Relaxed structures: CaCu2O3

In CaCu2O3, one O atom in 24 (3-fold site) was replaced by Si or Ge. All runs used one cell of 48 atoms, in which the atoms and the lattice relaxed.

Si substituting for O (3-fold site) in CaCu2O3 (Pmmn), 1 in 24, relaxed in r2SCAN:
48
Lattice="-9.0107 0.108 0.0023 4.5003 0.062 7.2181 -0.1235 9.4789 0.1685" pbc="T T T"
O -9.026 4.667 0.132
Ca -0.097 0.19 0.238
O -4.459 5.006 0.483
Ca -4.632 9.475 0.545
Cu -0.145 3.141 1.256
Cu -4.454 3.354 1.416
O -6.335 3.321 1.491
O -2.561 3.339 1.544
Cu -4.609 6.507 1.485
O -7.516 6.336 1.892
O -1.288 6.449 1.932
O -4.259 1.623 2.146
O -0.47 1.578 2.124
Cu -6.716 1.702 2.228
Cu -2.361 1.606 2.268
O -5.016 8.035 2.335
Cu -7.008 8.033 2.638
Cu -2.061 7.993 2.638
Si 0.129 6.451 2.757
O -6.924 0.215 3.275
Ca -6.655 4.647 3.402
Ca -2.371 4.777 3.403
O -2.445 9.538 3.477
O 0.034 5.216 3.883
Ca -0.057 0.309 4.047
O -4.529 4.771 3.976
Ca -4.717 9.595 4.067
Cu -4.546 6.393 4.916
Cu -4.442 3.287 5.041
Cu -0.074 3.395 5.08
O 2.551 6.294 5.093
O -2.622 6.453 5.097
Cu -0.047 6.694 5.1
O 1.798 3.265 5.171
O -1.986 3.403 5.171
O -4.096 1.64 5.698
Cu 2.065 1.604 5.874
Cu -2.229 1.687 5.938
O -0.354 1.665 5.904
O -0.592 8.184 5.919
Cu 2.211 7.88 5.957
O -4.355 8.07 6.01
Cu -2.447 8.116 6.019
Ca 2.211 4.732 6.875
O 2.091 9.464 6.901
O -2.314 0.143 6.961
Ca -2.261 4.858 6.984
Cu -4.601 6.663 7.28

Si substituting for O (3-fold site) in CaCu2O3 (Pmmn), 1 in 24, relaxed in PBEsol:
48
Lattice="-8.9545 0.1124 0.0069 4.4687 0.0727 7.1959 -0.1281 9.4271 0.1859" pbc="T T T"
O -8.961 4.646 0.149
Ca -0.093 0.177 0.254
O -4.427 5 0.5
Ca -4.601 9.443 0.569
Cu -0.126 3.121 1.267
Cu -4.431 3.347 1.421
O -6.315 3.318 1.49
O -2.536 3.32 1.542
Cu -4.579 6.488 1.504
O -7.475 6.318 1.888
O -1.324 6.395 1.916
O -4.236 1.619 2.149
O -0.453 1.561 2.126
Cu -6.687 1.709 2.23
Cu -2.339 1.591 2.266
O -4.994 8.011 2.351
Cu -2.062 7.93 2.665
Cu -6.977 8.006 2.653
Si 0.101 6.434 2.752
O -6.881 0.233 3.278
Ca -6.624 4.643 3.387
Ca -2.379 4.747 3.395
O -2.431 9.476 3.496
O 0.018 5.183 3.888
Ca -0.058 0.313 4.044
O -4.519 4.748 3.99
Ca -4.693 9.551 4.079
Cu -4.533 6.372 4.915
Cu -4.449 3.27 5.049
Cu -0.074 3.402 5.044
O 1.794 3.263 5.15
O 2.506 6.272 5.084
O -2.608 6.433 5.083
Cu -0.037 6.672 5.092
O -1.98 3.395 5.156
O -4.088 1.631 5.697
Cu 2.07 1.608 5.848
Cu -2.22 1.688 5.928
O -0.343 1.681 5.882
Cu 2.18 7.853 5.948
O -0.572 8.149 5.935
O -4.342 8.036 6.015
Cu -2.43 8.081 6.025
Ca 2.194 4.717 6.861
O 2.075 9.426 6.896
Ca -2.239 4.843 6.952
O -2.424 9.578 7.141
Cu -4.555 6.636 7.284

Ge substituting for O (3-fold site) in CaCu2O3 (Pmmn), 1 in 24, relaxed in r2SCAN:
48
Lattice="-8.9448 -0.0224 0.0021 4.4705 0.0418 7.1675 0.0252 9.6415 0.0433" pbc="T T T"
Ca -0.051 0.135 0.207
Ca -4.395 9.598 0.327
O -4.472 4.896 0.413
Cu -0.102 3.084 1.119
Cu -0.219 5.991 1.133
Cu -4.43 6.483 1.312
Cu -4.397 3.305 1.391
O -6.27 3.325 1.521
O -2.512 3.286 1.479
O -2.05 6.306 1.473
O -7.311 6.402 1.753
O -4.181 1.563 2.089
O -0.418 1.568 2.064
O -4.579 8.119 2.092
Cu -2.296 1.554 2.168
Cu -2.118 8.002 2.225
Cu -6.596 1.707 2.255
Cu -6.518 8.235 2.292
Ge 0.362 7.368 2.787
O -6.737 0.188 3.239
O -2.162 9.589 3.151
Ca -2.235 4.824 3.309
Ca -6.644 4.741 3.392
Ca -4.44 0.023 3.846
Ca -0.006 0.345 3.987
O -4.431 4.803 4.043
O 0.019 4.96 4.119
Cu -4.389 6.383 5.016
Cu -0.102 6.57 4.975
Cu -4.371 3.272 5.058
O -1.968 3.329 5.12
O 1.819 3.289 5.098
Cu -0.065 3.364 5.067
O -2.502 6.414 5.125
O 2.69 6.417 5.082
O -4.062 1.562 5.642
O -0.429 8.211 5.68
Cu 2.166 1.649 5.789
O -0.297 1.669 5.842
O -4.198 8.108 5.78
Cu 2.391 8.059 5.81
Cu -2.195 1.624 5.883
Cu -2.301 8.143 5.86
O 2.266 9.669 6.682
Ca 2.178 4.843 6.81
O -2.258 0.04 6.86
Ca -2.218 4.843 6.937
O -4.467 4.496 7.112

Ge substituting for O (3-fold site) in CaCu2O3 (Pmmn), 1 in 24, relaxed in PBEsol:
48
Lattice="-8.8844 -0.0096 0.0054 4.4375 0.0414 7.1585 0.0113 9.5918 0.0514" pbc="T T T"
Ca -0.058 0.116 0.209
Ca -4.377 9.578 0.344
O -4.446 4.895 0.416
Cu -0.086 3.052 1.116
Cu -0.197 5.926 1.133
Cu -4.408 6.473 1.306
Cu -4.376 3.306 1.398
O -6.248 3.322 1.515
O -2.493 3.281 1.488
O -2.017 6.283 1.49
O -7.245 6.377 1.753
O -0.4 1.546 2.064
O -4.162 1.567 2.099
O -4.552 8.096 2.093
Cu -2.277 1.549 2.175
Cu -6.579 1.703 2.235
Cu -2.129 7.967 2.246
Cu -6.499 8.186 2.284
Ge 0.318 7.301 2.819
O -6.708 0.185 3.211
O -2.163 9.541 3.173
Ca -2.232 4.807 3.315
Ca -6.602 4.726 3.382
Ca -4.425 0.033 3.843
Ca -0.007 0.348 3.992
O -4.415 4.779 4.051
O 0.019 4.962 4.117
Cu -4.38 6.363 5.017
Cu -0.084 6.542 5.028
Cu -4.373 3.259 5.069
O -1.965 3.326 5.114
O 1.818 3.286 5.092
Cu -0.064 3.363 5.06
O -2.491 6.397 5.118
O 2.633 6.38 5.076
O -4.063 1.552 5.643
O -0.424 8.191 5.702
O -0.296 1.671 5.833
Cu 2.167 1.651 5.773
Cu 2.332 8.018 5.795
O -4.191 8.084 5.777
Cu -2.194 1.626 5.882
Cu -2.296 8.117 5.864
O 2.229 9.622 6.661
Ca 2.162 4.82 6.811
O -2.247 0.051 6.866
Ca -2.207 4.83 6.918
O -4.438 4.461 7.094

Ge substituting for O (3-fold site) in CaCu2O3 (Pmmn), 1 in 24, relaxed in HSE03:
48
Lattice="-9.1638 0.0461 0.0283 4.5587 -0.0063 7.231 -0.0482 9.6381 0.025" pbc="T T T"
Ca -0.08 0.198 0.077
Ca -4.589 9.596 0.248
O -4.578 4.89 0.459
Cu -0.153 3.065 1.081
Cu -0.214 5.909 1.209
Cu -4.621 6.523 1.308
Cu -4.499 3.331 1.446
O -2.647 3.332 1.551
O -6.335 3.376 1.61
O -2.011 6.311 1.587
O -7.523 6.386 1.924
O -0.557 1.548 2.008
O -4.829 8.191 2.022
O -4.248 1.585 2.063
Cu -2.399 1.583 2.148
Cu -2.186 8.037 2.229
Cu -6.781 1.759 2.311
Cu -6.767 8.27 2.298
Ge 0.388 7.25 2.9
O -2.343 9.647 3.125
O -7.009 0.224 3.256
Ca -2.347 4.89 3.404
Ca -6.814 4.738 3.538
Ca -4.602 0.043 3.781
Ca -0.055 0.336 3.925
O -4.58 4.87 4.123
O -0.023 4.948 4.234
Cu -4.495 3.294 5.093
Cu -0.129 3.361 5.149
Cu -4.548 6.412 5.114
Cu -0.177 6.544 5.135
O 1.71 3.292 5.229
O -1.99 3.359 5.192
O -2.685 6.417 5.238
O 2.777 6.361 5.174
O -4.079 1.573 5.594
O -0.649 8.229 5.678
Cu -2.259 1.636 5.842
O -0.405 1.648 5.822
O -4.326 8.146 5.789
Cu 2.126 1.628 5.852
Cu 2.366 8.015 5.855
Cu -2.475 8.159 5.851
O 2.21 9.638 6.713
O -2.357 0.074 6.804
Ca 2.217 4.835 6.954
Ca -2.316 4.812 7.101
O -4.578 4.513 7.195
